Relaxed structures from a DFT study of interstitial As in ZnInGaO4 (R3m)

They can include metastable forms and reference structures, such as a clean host or a free molecule. Learned potentials proposed many of the starting structures, and made any amorphous part.

A periodic cell (AsGa9In9O36Zn9, charge +5), relaxed in r2SCAN:
64
Lattice="-4.966 -8.6013 0 4.966 -8.6013 0 -1.6553 -4.7785 8.5883" pbc="T T T"
Zn -0.008 -17.133 0.043
Zn 1.528 -14.214 0.035
Zn 3.222 -11.426 0.01
Zn -3.242 -11.438 0.064
Zn -1.872 -8.685 0.239
Zn 1.89 -8.698 0.21
As -0.005 -5.643 0.233
O 0.007 -9.404 0.503
O -1.465 -6.552 0.478
O 1.497 -6.5 0.541
O -0.007 -3.951 0.466
O -0.077 -15.25 0.614
O -1.613 -12.372 0.621
O 1.593 -12.327 0.59
O -3.446 -9.6 0.669
O 3.447 -9.604 0.669
O -0.026 -5.676 2.336
O 1.703 -14.328 2.373
O -1.689 -8.52 2.418
O 1.683 -8.528 2.42
Ga 1.664 -12.39 2.537
O -3.355 -11.479 2.54
O 3.359 -11.48 2.49
Ga 0.018 -15.262 2.556
Ga -1.647 -12.362 2.57
O 0.001 -11.374 2.621
Ga 3.363 -9.554 2.632
Ga -3.35 -9.545 2.641
Ga -0.005 -9.474 2.573
O 0.015 -17.158 2.66
O -1.688 -14.298 2.662
Ga -1.691 -6.652 2.721
Ga 1.654 -6.654 2.666
Ga -0.013 -3.774 2.746
O -1.691 -18.146 4.534
O -3.445 -15.253 4.537
O 0.098 -15.224 4.497
O 1.708 -12.461 4.471
O -0.055 -9.454 4.525
O -4.986 -12.476 4.603
O -1.683 -12.329 4.589
O -3.222 -9.554 4.578
O -1.622 -6.639 4.567
In -1.655 -14.374 5.297
In 0.098 -11.421 5.379
In -0.005 -17.165 5.581
In -3.407 -11.421 5.574
In 3.289 -11.438 5.641
In 1.644 -8.571 5.642
In 1.67 -14.301 5.65
In -1.653 -8.532 5.65
In -0.03 -5.718 5.755
O -1.664 -16.132 6.574
O 1.596 -10.494 6.621
O 0.016 -13.265 6.713
O -4.981 -10.465 6.674
O -3.313 -7.627 6.66
O -0.013 -7.642 6.716
O -1.682 -4.731 6.694
O -3.307 -13.299 6.755
O -1.637 -10.616 7.042
Zn -1.634 -12.73 7.49
Zn -3.249 -18.993 8.539
Zn -1.666 -16.147 8.535

A periodic cell (AsGa9In9O36Zn9, charge +2, atomic moments summing to 0.8 μB), relaxed in r2SCAN:
64
Lattice="-4.966 -8.6013 0 4.966 -8.6013 0 -1.6553 -4.7785 8.5883" pbc="T T T"
Zn 1.342 -14.035 0.209
Zn -1.55 -9.024 0.213
O -1.674 -6.683 0.186
O -1.627 -12.399 0.541
O 1.638 -6.686 0.536
O -0.08 -15.278 0.567
O 1.699 -12.241 0.622
O -3.35 -9.658 0.58
O 0.181 -9.614 0.624
O 3.36 -9.531 0.556
O 0.037 -3.823 0.552
O -1.624 -8.556 2.345
O 1.7 -14.328 2.365
O -0.071 -5.769 2.408
O 0.023 -17.17 2.483
Ga -0.019 -15.283 2.529
O -1.668 -14.335 2.486
Ga -1.597 -12.446 2.475
Ga -3.322 -9.522 2.491
Ga 3.354 -9.534 2.51
Ga 1.648 -6.684 2.501
Ga 0.003 -3.844 2.494
Ga 1.695 -12.362 2.567
O 0.016 -11.466 2.557
O 3.37 -11.447 2.554
Ga 0.081 -9.557 2.567
O 1.712 -8.578 2.558
Ga -1.673 -6.695 2.626
O -3.272 -11.47 2.658
O 0.051 -15.258 4.448
O -1.544 -12.514 4.444
O -3.29 -9.415 4.418
O -1.596 -18.15 4.468
O -3.322 -15.237 4.451
O -4.937 -12.462 4.487
O 1.68 -12.45 4.467
O -0.013 -9.527 4.462
O -1.672 -6.706 4.496
In -3.159 -11.386 5.038
In 0.011 -17.143 5.542
In -1.612 -14.362 5.539
In 0.035 -11.464 5.545
In 3.288 -11.447 5.497
In 1.679 -8.587 5.498
In -0.003 -5.781 5.537
In 1.66 -14.331 5.596
In -1.635 -8.586 5.607
O -1.659 -10.523 6.512
O -1.651 -16.237 6.582
O 0.015 -13.37 6.604
O 1.649 -10.491 6.575
O 0.022 -7.661 6.591
O -3.3 -7.642 6.623
O -1.659 -4.779 6.575
O -0.21 -18.901 6.779
O -3.23 -13.679 6.807
As -4.242 -12.009 7.322
Zn -1.631 -16.23 8.526
Zn -1.588 -10.477 8.485
Zn 1.604 -10.502 8.536
Zn 0.017 -7.701 8.524
Zn -6.602 -13.356 8.556
Zn 0.076 -13.36 8.553
Zn -3.25 -7.591 8.575

A periodic cell (AsGa9In9O36Zn9, charge +5), relaxed in HSE06:
64
Lattice="-4.966 -8.6013 0 4.966 -8.6013 0 -1.6553 -4.7785 8.5883" pbc="T T T"
Zn 0.054 -11.515 0.017
Zn -3.177 -5.774 0.049
Zn -1.571 -2.983 0.049
Zn -1.437 -14.314 0.203
Zn 1.719 -8.804 0.193
Zn -0.052 -5.718 0.162
O 0.112 -15.64 0.404
O -3.466 -9.484 0.392
O 3.652 -9.492 0.402
O 1.701 -12.467 0.588
O -1.606 -12.417 0.597
O 0.009 -9.628 0.598
O -1.596 -6.757 0.629
O 1.709 -6.739 0.581
O 0.072 -3.862 0.626
O -1.501 -14.443 2.357
O 1.811 -8.699 2.36
O 1.649 -14.421 2.461
Ga -1.669 -12.481 2.493
Ga 1.76 -12.497 2.502
O -3.276 -11.425 2.483
O 3.371 -11.437 2.457
Ga 0.034 -9.542 2.498
O -1.683 -8.676 2.484
O 0.07 -17.255 2.561
O 0.059 -11.519 2.635
Ga -1.616 -6.751 2.595
Ga 1.752 -6.759 2.579
O 0.083 -5.794 2.569
Ga 0.059 -3.844 2.594
Ga 0.074 -15.373 2.788
Ga -3.269 -9.594 2.803
Ga 3.406 -9.598 2.786
O -1.713 -12.578 4.423
O 0.096 -9.463 4.427
O -3.167 -15.387 4.476
O -4.957 -12.461 4.537
O 1.8 -12.518 4.496
O -1.627 -6.701 4.536
O -1.6 -18.188 4.633
O 0.041 -15.34 4.636
O -3.242 -9.609 4.669
In 0.002 -11.493 4.805
In 0.129 -5.82 5.428
In 1.69 -14.403 5.617
In 3.376 -11.48 5.619
In -1.608 -14.393 5.679
In -3.266 -11.543 5.651
In -1.578 -8.623 5.65
In 1.722 -8.636 5.678
In 0.062 -17.251 5.758
O -3.284 -13.449 6.627
O -1.487 -10.621 6.611
O 0.065 -7.653 6.624
O -1.608 -16.284 6.684
O 0.078 -13.409 6.72
O -4.911 -10.594 6.697
O 1.732 -10.574 6.738
O -3.224 -7.666 6.697
O -1.595 -4.826 6.797
Zn 0.134 -11.538 7.255
As -6.528 -13.447 8.515
Zn -3.229 -13.384 8.578
Zn 0.031 -7.735 8.575

A periodic cell (AsGa9In9O36Zn9, charge +4, net moment 1 μB), relaxed in HSE06:
64
Lattice="-4.966 -8.6013 0 4.966 -8.6013 0 -1.6553 -4.7785 8.5883" pbc="T T T"
Zn -0.009 -17.143 0.044
Zn 1.543 -14.213 0.016
Zn -3.244 -11.443 0.049
Zn 3.225 -11.425 0
Zn -1.872 -8.657 0.249
Zn 1.877 -8.674 0.224
As -0.005 -5.651 0.216
O -0.002 -9.396 0.504
O -1.486 -6.523 0.495
O -0.01 -3.958 0.465
O -0.053 -15.248 0.613
O -1.619 -12.372 0.623
O 1.6 -12.333 0.594
O 1.498 -6.5 0.559
O -3.433 -9.606 0.672
O 3.43 -9.601 0.673
O 1.698 -14.318 2.418
O -1.688 -8.511 2.43
O 1.676 -8.528 2.434
O -0.026 -5.676 2.368
Ga 1.664 -12.385 2.541
O 3.359 -11.478 2.502
O 0.014 -17.162 2.64
Ga 0.025 -15.265 2.553
O -1.684 -14.304 2.644
Ga -1.649 -12.365 2.568
O -3.36 -11.483 2.559
O -0.001 -11.372 2.599
Ga 3.361 -9.555 2.637
Ga -3.35 -9.548 2.638
Ga -0.007 -9.473 2.583
Ga 1.648 -6.652 2.674
Ga -1.687 -6.639 2.73
Ga -0.018 -3.784 2.751
O -1.688 -18.142 4.539
O -3.436 -15.254 4.545
O 0.097 -15.239 4.499
O 1.704 -12.445 4.482
O -0.05 -9.465 4.536
O -4.994 -12.475 4.608
O -1.674 -12.342 4.591
O -3.226 -9.55 4.575
O -1.619 -6.636 4.579
In -1.649 -14.391 5.28
In 0.099 -11.423 5.392
In -3.41 -11.425 5.544
In -0.003 -17.166 5.582
In 1.67 -14.299 5.64
In 3.293 -11.437 5.64
In 1.65 -8.569 5.639
In -1.654 -8.526 5.629
In -0.026 -5.714 5.755
O -1.66 -16.138 6.572
O 1.606 -10.488 6.62
O -3.309 -7.625 6.647
O -3.325 -13.289 6.748
O 0.024 -13.271 6.702
O -4.978 -10.462 6.651
O -0.013 -7.644 6.699
O -1.684 -4.732 6.688
O -1.638 -10.637 7.027
Zn -1.641 -12.749 7.458
Zn -1.666 -16.143 8.544
Zn -3.248 -19.001 8.553

A periodic cell (AsGa9In9O36Zn9, charge +3), relaxed in HSE06:
64
Lattice="-4.966 -8.6013 0 4.966 -8.6013 0 -1.6553 -4.7785 8.5883" pbc="T T T"
Zn -3.382 -11.536 0.296
Zn 0.126 -11.542 0.346
Zn -1.633 -8.506 0.298
O 0.009 -15.299 0.52
O 3.321 -9.562 0.52
O -1.629 -12.513 0.6
O 1.738 -12.473 0.594
O -3.32 -9.552 0.551
O 0.09 -9.536 0.6
O 1.694 -6.713 0.563
O -1.617 -6.637 0.567
O -0.027 -3.884 0.567
O 0.026 -17.217 2.477
Ga 0.049 -15.327 2.466
O 1.677 -14.358 2.524
Ga -1.634 -12.444 2.541
O -3.297 -11.481 2.45
O 0.038 -11.49 2.497
O 3.342 -11.474 2.523
Ga -3.31 -9.558 2.538
Ga 0.029 -9.565 2.541
Ga 3.366 -9.58 2.466
O -1.638 -8.606 2.451
Ga -1.652 -6.685 2.532
Ga 1.69 -6.709 2.467
Ga -0.003 -3.828 2.531
Ga 1.717 -12.459 2.584
O 0.005 -5.737 2.615
O -1.594 -14.355 2.653
O 1.704 -8.644 2.652
O -3.299 -15.298 4.403
O -3.269 -9.582 4.448
O -1.521 -18.193 4.465
O 0.099 -15.39 4.465
O -4.889 -12.357 4.48
O 1.683 -12.439 4.498
O -1.672 -12.346 4.473
O -0.076 -9.581 4.474
O -1.675 -6.79 4.481
In -1.535 -14.312 5.165
In 1.696 -8.716 5.167
In -0.063 -5.698 5.218
In 0.078 -17.247 5.508
In -3.284 -11.428 5.54
In -1.678 -8.645 5.539
In 1.678 -14.352 5.579
In 0.033 -11.487 5.579
In 3.337 -11.479 5.579
O -0.033 -13.42 6.528
O 1.675 -10.462 6.528
O -1.588 -4.816 6.536
O -1.881 -16.115 6.553
O -3.276 -13.704 6.582
O -4.917 -10.515 6.604
O -1.638 -10.522 6.605
O -3.283 -7.685 6.605
O 0.301 -7.51 6.584
As -3.258 -15.318 7.393
Zn 0.038 -13.396 8.494
Zn 1.688 -10.538 8.495
Zn -1.642 -4.787 8.523
Zn -4.953 -10.524 8.577
Zn -1.615 -10.537 8.564
Zn -3.295 -7.652 8.577

A periodic cell (AsGa9In9O36Zn9, charge +2, net moment 1 μB), relaxed in HSE06:
64
Lattice="-4.966 -8.6013 0 4.966 -8.6013 0 -1.6553 -4.7785 8.5883" pbc="T T T"
Zn -1.621 -14.293 0.014
O 3.266 -9.572 0.064
Zn 1.387 -8.354 0.208
Zn -1.563 -3.214 0.24
O -1.629 -6.672 0.546
O 0.033 -15.303 0.559
O 1.612 -12.5 0.589
O -1.623 -12.403 0.566
O -3.334 -9.543 0.551
O -0.07 -9.549 0.597
O 1.677 -6.542 0.645
O 0.15 -3.885 0.649
O -0.095 -17.254 2.417
O 3.334 -11.384 2.359
O 1.719 -8.617 2.391
Ga -0.02 -15.328 2.49
O -1.609 -14.315 2.546
Ga -1.63 -12.404 2.522
Ga 1.634 -12.355 2.483
O 0 -11.438 2.506
Ga -3.329 -9.552 2.516
O -1.673 -8.613 2.499
Ga -1.581 -6.728 2.46
O 1.694 -14.332 2.649
O -3.265 -11.441 2.555
Ga -0.02 -9.553 2.556
Ga 1.691 -6.643 2.582
O 0.018 -5.734 2.586
Ga 0.074 -3.822 2.58
Ga 3.291 -9.557 2.757
O 1.679 -12.254 4.411
O -1.537 -6.794 4.434
O -3.281 -15.331 4.487
O 0.006 -15.345 4.464
O -4.99 -12.385 4.471
O -1.618 -12.42 4.476
O -3.337 -9.505 4.467
O 0.053 -9.524 4.476
O -1.674 -18.171 4.59
In 1.815 -14.242 4.904
In -1.684 -14.311 5.51
In -3.297 -11.458 5.511
In -1.622 -8.628 5.547
In 0.032 -5.736 5.533
In 0.006 -17.244 5.579
In -0.005 -11.414 5.553
In 3.325 -11.463 5.652
In 1.642 -8.592 5.653
O -1.649 -4.797 6.499
O -1.649 -16.227 6.602
O -3.333 -13.366 6.572
O -4.943 -10.533 6.609
O -1.665 -10.5 6.578
O 1.647 -10.523 6.644
O -0.006 -7.628 6.622
O -0.264 -13.154 6.785
O -3.243 -7.97 6.833
As 0.827 -14.828 7.146
Zn -6.553 -13.353 8.478
Zn -3.351 -13.38 8.541
Zn -4.951 -10.555 8.547
Zn -1.628 -10.498 8.527
Zn -4.916 -16.226 8.583
Zn -1.655 -16.217 8.575

A periodic cell (AsGa9In9O36Zn9, charge +1), relaxed in HSE06:
64
Lattice="-4.966 -8.6013 0 4.966 -8.6013 0 -1.6553 -4.7785 8.5883" pbc="T T T"
Zn -1.611 -14.291 0.012
O 3.307 -9.546 0.077
Zn 1.393 -8.379 0.202
Zn -1.582 -3.201 0.22
O 0.037 -15.294 0.579
O 1.611 -12.528 0.618
O -1.594 -12.392 0.553
O -3.314 -9.539 0.554
O -0.093 -9.545 0.619
O -1.632 -6.67 0.555
O 1.676 -6.551 0.634
O 0.145 -3.879 0.633
O -0.09 -17.261 2.402
O 3.331 -11.396 2.354
O 1.713 -8.617 2.392
Ga -0.023 -15.328 2.513
O -1.618 -14.308 2.519
Ga -1.619 -12.4 2.508
Ga 1.638 -12.384 2.508
O -3.255 -11.44 2.52
O 0.013 -11.44 2.523
Ga -3.327 -9.549 2.512
O -1.677 -8.597 2.525
Ga -1.599 -6.713 2.482
Ga -0.029 -9.554 2.558
Ga 1.687 -6.638 2.569
O 0.012 -5.73 2.567
Ga 0.079 -3.818 2.56
O 1.687 -14.345 2.691
Ga 3.293 -9.562 2.717
O -0.056 -15.374 4.45
O -4.963 -12.37 4.442
O 1.693 -12.266 4.424
O -1.525 -6.771 4.449
O -3.291 -15.322 4.47
O -1.626 -12.422 4.459
O -3.345 -9.514 4.454
O 0.034 -9.532 4.477
O -1.679 -18.177 4.561
In 1.829 -14.241 5.038
In -1.68 -14.321 5.524
In -3.29 -11.451 5.507
In 0.049 -5.727 5.533
In -0.005 -17.232 5.588
In -0.007 -11.435 5.56
In 3.34 -11.449 5.63
In -1.638 -8.614 5.556
In 1.622 -8.604 5.624
O -1.509 -4.717 6.534
O -1.716 -16.268 6.579
O -3.321 -13.357 6.57
O -4.94 -10.526 6.604
O -1.66 -10.498 6.574
O 1.649 -10.528 6.638
O -0.006 -7.629 6.62
O -0.352 -13.119 6.803
O -3.251 -8.055 6.834
As 0.773 -14.852 7.165
Zn -1.599 -16.198 8.542
Zn -3.349 -13.37 8.533
Zn -6.551 -13.348 8.478
Zn -4.957 -10.562 8.541
Zn -1.631 -10.5 8.522
Zn -4.9 -16.224 8.581

A periodic cell (AsGa9In9O36Zn9, net moment 1 μB), relaxed in HSE06:
64
Lattice="-4.966 -8.6013 0 4.966 -8.6013 0 -1.6553 -4.7785 8.5883" pbc="T T T"
Zn 3.272 -5.789 0.005
O 1.604 -12.422 0.052
Zn -0.356 -11.342 0.204
Zn -1.356 -2.754 0.203
O -3.336 -9.583 0.544
O 1.636 -6.752 0.544
O -1.699 -6.685 0.546
O -0.001 -15.311 0.568
O -1.797 -12.509 0.625
O -0.081 -9.47 0.608
O 3.355 -9.456 0.606
O 0.095 -3.914 0.624
O 3.226 -11.513 2.339
O 1.637 -14.215 2.397
O 0.016 -11.498 2.38
Ga 0 -15.241 2.503
O -1.685 -14.372 2.513
Ga -3.287 -9.583 2.472
Ga 3.245 -9.553 2.5
O -1.694 -8.572 2.515
O 1.614 -8.616 2.518
Ga -1.697 -6.668 2.506
Ga 1.629 -6.724 2.502
O -0.02 -5.788 2.509
Ga -1.71 -12.467 2.561
O -3.336 -11.471 2.558
Ga -0.043 -9.523 2.551
Ga 0.006 -3.883 2.552
O 0 -17.21 2.678
Ga 1.622 -12.393 2.734
O 0.018 -15.191 4.444
O 3.172 -9.661 4.418
O -3.193 -9.618 4.441
O -1.729 -6.672 4.448
O -0.071 -3.843 4.435
O -3.321 -15.309 4.453
O -1.638 -12.411 4.462
O -0.027 -9.594 4.471
O 1.634 -12.386 4.567
In -0.008 -17.388 5.026
In -1.705 -14.306 5.512
In -3.311 -11.503 5.521
In -1.657 -8.602 5.549
In -0.025 -5.751 5.506
In 1.659 -14.314 5.593
In 3.29 -11.494 5.631
In -0.04 -11.431 5.629
In 1.604 -8.605 5.55
O -4.961 -10.657 6.525
O -3.355 -13.37 6.564
O -0.037 -13.315 6.577
O -1.696 -10.505 6.619
O 1.644 -10.49 6.635
O -0.031 -7.643 6.567
O -1.648 -4.786 6.603
O -2.087 -16.059 6.805
O -2.928 -7.481 6.827
As -0.04 -16.177 7.155
Zn -6.594 -13.353 8.538
Zn -0.038 -13.443 8.535
Zn -3.365 -13.34 8.524
Zn -4.983 -10.584 8.464
Zn -0.026 -7.668 8.515
Zn -1.667 -10.575 8.578

A periodic cell (AsGa9In9O36Zn9, charge -1), relaxed in HSE06:
64
Lattice="-4.966 -8.6013 0 4.966 -8.6013 0 -1.6553 -4.7785 8.5883" pbc="T T T"
Zn -0.168 -11.534 0.48
O -3.339 -9.554 0.525
O 1.639 -6.76 0.503
O -1.679 -6.745 0.531
O -0.001 -15.297 0.55
O -1.808 -12.505 0.632
O 3.335 -9.536 0.567
O 0.078 -3.832 0.568
O -0.106 -9.502 0.662
O 2.1 -12.66 0.786
O -0.028 -5.742 2.409
Ga -0.015 -15.284 2.494
O -1.689 -14.365 2.486
O 0.019 -11.529 2.474
O -3.318 -11.445 2.535
Ga -3.3 -9.564 2.458
Ga 3.29 -9.546 2.496
O 1.639 -8.62 2.49
Ga -1.681 -6.697 2.49
Ga 1.615 -6.712 2.452
Ga 0.008 -3.827 2.507
O 0.006 -17.217 2.61
O 1.632 -14.413 2.598
Ga -1.724 -12.469 2.57
Ga 1.768 -12.492 2.596
O 3.384 -11.405 2.623
Ga -0.024 -9.535 2.561
O -1.689 -8.6 2.566
O -0.054 -15.225 4.422
O -4.955 -12.462 4.436
O -3.242 -9.602 4.434
O -1.641 -6.666 4.44
O 1.596 -6.667 4.369
O -1.647 -12.371 4.453
O 1.658 -12.424 4.487
O -0.004 -9.588 4.463
O 3.214 -9.54 4.461
In 0.046 -17.31 5.203
In -1.705 -14.254 5.428
In -3.307 -11.474 5.537
In 3.309 -11.486 5.512
In -1.638 -8.588 5.507
In 1.608 -8.568 5.501
In -0.015 -5.732 5.513
In 1.622 -14.367 5.56
In 0.014 -11.43 5.583
O -3.355 -13.312 6.548
O -4.964 -10.648 6.536
O -0.016 -13.276 6.55
O -1.66 -10.494 6.593
O 1.674 -10.465 6.588
O -3.038 -7.57 6.639
O -0.051 -7.64 6.551
O -1.677 -4.767 6.573
O -2.426 -15.774 6.731
As -0.644 -16.163 7.223
Zn -0.061 -13.504 8.514
Zn -3.334 -13.388 8.493
Zn 3.296 -13.363 8.514
Zn 1.628 -10.556 8.55
Zn -4.96 -10.494 8.489
Zn -0.01 -7.635 8.494
Zn -1.687 -10.527 8.579
Zn -3.199 -7.642 8.584

A periodic cell (AsGa9In9O36Zn9, charge +5), relaxed in DD-RSH-CAM:
64
Lattice="-4.966 -8.6013 0 4.966 -8.6013 0 -1.6553 -4.7785 8.5883" pbc="T T T"
Zn 0.056 -11.514 0.019
Zn -3.183 -5.783 0.051
Zn -1.561 -2.975 0.051
Zn -1.452 -14.319 0.211
Zn 1.724 -8.796 0.202
Zn -0.042 -5.724 0.208
O 0.1 -15.657 0.393
O -3.483 -9.473 0.374
O 3.66 -9.478 0.392
O 1.709 -12.469 0.596
O -1.604 -12.42 0.608
O 0.012 -9.623 0.607
O -1.602 -6.756 0.639
O 1.718 -6.737 0.576
O 0.074 -3.858 0.638
O -1.502 -14.447 2.366
O 1.816 -8.696 2.365
O 1.644 -14.426 2.467
Ga -1.666 -12.481 2.496
Ga 1.764 -12.499 2.502
O -3.275 -11.424 2.487
O 3.373 -11.432 2.465
Ga 0.034 -9.541 2.496
O -1.686 -8.675 2.487
O 0.069 -17.255 2.578
O 0.061 -11.519 2.63
Ga -1.622 -6.752 2.599
Ga 1.755 -6.76 2.583
O 0.084 -5.795 2.551
Ga 0.059 -3.839 2.599
Ga 0.072 -15.375 2.798
Ga -3.272 -9.592 2.814
Ga 3.407 -9.595 2.796
O -1.703 -12.571 4.418
O 0.092 -9.468 4.419
O -3.174 -15.385 4.474
O -4.954 -12.469 4.537
O 1.799 -12.52 4.49
O -1.62 -6.698 4.535
O -1.6 -18.189 4.636
O 0.043 -15.342 4.639
O -3.241 -9.609 4.669
In 0.01 -11.493 4.79
In 0.133 -5.825 5.436
In 1.689 -14.406 5.615
In -3.264 -11.538 5.646
In 3.377 -11.479 5.614
In -1.582 -8.623 5.648
In -1.606 -14.394 5.67
In 1.722 -8.637 5.669
In 0.067 -17.254 5.755
O -3.275 -13.445 6.615
O -1.48 -10.624 6.596
O 0.067 -7.664 6.614
O -1.607 -16.286 6.676
O 0.078 -13.405 6.714
O -4.913 -10.594 6.691
O 1.72 -10.582 6.725
O -3.227 -7.667 6.691
O -1.595 -4.824 6.788
Zn 0.109 -11.535 7.256
As -6.532 -13.447 8.495
Zn -3.234 -13.384 8.581
Zn 0.031 -7.729 8.58

A periodic cell (AsGa9In9O36Zn9, charge +4, net moment 1 μB), relaxed in DD-RSH-CAM:
64
Lattice="-4.966 -8.6013 0 4.966 -8.6013 0 -1.6553 -4.7785 8.5883" pbc="T T T"
Zn -0.008 -17.155 0.048
Zn 1.552 -14.212 0.018
Zn -3.251 -11.446 0.046
Zn 3.237 -11.431 0.001
Zn 1.868 -8.676 0.245
As -0.006 -5.66 0.218
Zn -1.861 -8.654 0.267
O 0 -9.381 0.499
O -1.457 -6.521 0.508
O -0.006 -3.997 0.464
O -0.044 -15.249 0.616
O -1.626 -12.371 0.629
O 1.608 -12.333 0.599
O 1.473 -6.498 0.566
O -3.42 -9.606 0.679
O 3.423 -9.603 0.68
O 1.7 -14.317 2.422
O -1.685 -8.508 2.439
O 1.67 -8.524 2.439
O -0.025 -5.674 2.379
Ga 0.026 -15.266 2.55
Ga 1.665 -12.383 2.538
O 3.363 -11.48 2.506
O 0.016 -17.163 2.633
O -1.688 -14.306 2.639
Ga -1.653 -12.366 2.568
O -3.365 -11.485 2.564
O -0.004 -11.369 2.588
Ga 3.364 -9.555 2.635
Ga -3.351 -9.549 2.636
Ga -0.009 -9.473 2.59
Ga -1.686 -6.634 2.732
Ga 1.644 -6.649 2.683
Ga -0.019 -3.788 2.759
O -1.687 -18.14 4.53
O -3.428 -15.251 4.546
O 0.091 -15.24 4.492
O 1.699 -12.438 4.477
O -0.054 -9.473 4.54
O -4.996 -12.467 4.608
O -1.671 -12.345 4.591
O -3.228 -9.55 4.572
O -1.623 -6.626 4.574
In -1.645 -14.396 5.277
In 0.105 -11.428 5.394
In -3.415 -11.425 5.537
In -0.004 -17.165 5.578
In 1.666 -14.293 5.633
In 3.29 -11.434 5.636
In 1.648 -8.57 5.633
In -1.656 -8.507 5.609
In -0.026 -5.707 5.748
O -1.66 -16.145 6.563
O -4.98 -10.459 6.641
O 1.611 -10.484 6.615
O -3.309 -7.621 6.636
O -3.321 -13.281 6.743
O 0.012 -13.274 6.697
O -0.015 -7.638 6.686
O -1.685 -4.732 6.679
O -1.644 -10.657 7.059
Zn -1.641 -12.746 7.447
Zn -1.665 -16.147 8.549
Zn -3.245 -19.001 8.558

A periodic cell (AsGa9In9O36Zn9, charge +3), relaxed in DD-RSH-CAM:
64
Lattice="-4.966 -8.6013 0 4.966 -8.6013 0 -1.6553 -4.7785 8.5883" pbc="T T T"
Zn -3.355 -11.527 0.327
Zn -1.628 -8.534 0.329
Zn 0.097 -11.525 0.375
O 0.011 -15.298 0.532
O 3.322 -9.564 0.532
O -1.63 -12.528 0.634
O 1.723 -12.464 0.605
O -3.335 -9.544 0.584
O 0.103 -9.527 0.635
O 1.69 -6.71 0.571
O -1.62 -6.649 0.578
O -0.018 -3.875 0.578
O 0.017 -17.212 2.491
Ga 0.048 -15.325 2.468
O 1.677 -14.359 2.527
O -3.299 -11.48 2.462
O 0.034 -11.488 2.505
O 3.342 -11.475 2.527
Ga -3.319 -9.553 2.536
Ga 3.364 -9.582 2.468
O -1.639 -8.606 2.463
Ga -1.654 -6.683 2.532
Ga 1.689 -6.71 2.468
Ga -0.005 -3.827 2.532
Ga 1.717 -12.46 2.585
Ga -1.635 -12.45 2.553
Ga 0.033 -9.562 2.554
O 0 -5.734 2.611
O -1.592 -14.359 2.653
O 1.707 -8.644 2.653
O -3.299 -15.297 4.384
O -3.269 -9.582 4.44
O -1.519 -18.195 4.468
O 0.1 -15.391 4.468
O -4.887 -12.36 4.48
O 1.685 -12.441 4.494
O -1.674 -12.349 4.478
O -0.074 -9.577 4.479
O -1.671 -6.791 4.48
In -1.54 -14.319 5.15
In 1.699 -8.707 5.152
In -0.052 -5.704 5.205
In 0.087 -17.253 5.488
In -3.285 -11.418 5.521
In -1.688 -8.649 5.52
In 1.68 -14.354 5.577
In 0.035 -11.488 5.578
In 3.339 -11.48 5.576
O -1.902 -16.102 6.52
O -0.03 -13.42 6.511
O 1.676 -10.464 6.511
O -1.586 -4.817 6.518
O -3.272 -13.735 6.562
O -4.912 -10.513 6.588
O -1.642 -10.519 6.585
O -3.283 -7.692 6.588
O 0.329 -7.498 6.565
As -3.254 -15.321 7.355
Zn 0.039 -13.396 8.495
Zn 1.688 -10.538 8.495
Zn -1.645 -4.785 8.523
Zn -4.949 -10.519 8.577
Zn -1.624 -10.531 8.561
Zn -3.297 -7.658 8.577

A periodic cell (AsGa9In9O36Zn9, charge +1), relaxed in DD-RSH-CAM:
64
Lattice="-4.966 -8.6013 0 4.966 -8.6013 0 -1.6553 -4.7785 8.5883" pbc="T T T"
Zn -1.621 -14.294 0.024
Zn -3.252 -11.449 0.004
O 3.297 -9.554 0.017
Zn 1.429 -8.404 0.211
Zn -1.582 -3.155 0.231
O 0.039 -15.295 0.589
O 1.621 -12.52 0.629
O -1.599 -12.394 0.565
O -3.313 -9.539 0.565
O -0.081 -9.542 0.632
O -1.636 -6.672 0.568
O 1.667 -6.566 0.644
O 0.131 -3.876 0.644
O -0.093 -17.266 2.403
O 3.33 -11.379 2.356
O 1.723 -8.623 2.398
Ga -0.032 -15.332 2.512
O -1.624 -14.309 2.51
Ga -1.622 -12.401 2.514
Ga 1.637 -12.371 2.506
O -3.256 -11.44 2.518
O 0.008 -11.442 2.52
Ga -3.326 -9.551 2.517
O -1.676 -8.602 2.522
Ga -1.594 -6.719 2.484
Ga -0.029 -9.558 2.562
Ga 1.685 -6.639 2.57
O 0.012 -5.73 2.563
Ga 0.079 -3.818 2.561
O 1.688 -14.342 2.693
Ga 3.297 -9.558 2.756
O -0.068 -15.381 4.438
O -4.962 -12.368 4.437
O 1.695 -12.259 4.416
O -1.521 -6.775 4.443
O -3.294 -15.32 4.468
O -1.627 -12.425 4.461
O -3.349 -9.514 4.457
O 0.033 -9.535 4.478
O -1.677 -18.177 4.581
In 1.832 -14.238 4.981
In -1.685 -14.324 5.526
In -3.293 -11.454 5.504
In 0.05 -5.728 5.53
In -0.005 -17.231 5.596
In -0.011 -11.437 5.565
In 3.34 -11.45 5.632
In -1.64 -8.616 5.558
In 1.616 -8.605 5.625
O -1.495 -4.711 6.525
O -1.729 -16.271 6.573
O -3.321 -13.36 6.564
O -4.941 -10.524 6.601
O -1.665 -10.5 6.568
O 1.645 -10.53 6.635
O -0.008 -7.631 6.615
O -0.336 -13.132 6.797
O -3.248 -8.034 6.831
As 0.787 -14.847 7.112
Zn -1.603 -16.198 8.547
Zn -3.34 -13.374 8.543
Zn -6.544 -13.35 8.476
Zn -4.955 -10.552 8.548
Zn -1.632 -10.5 8.533
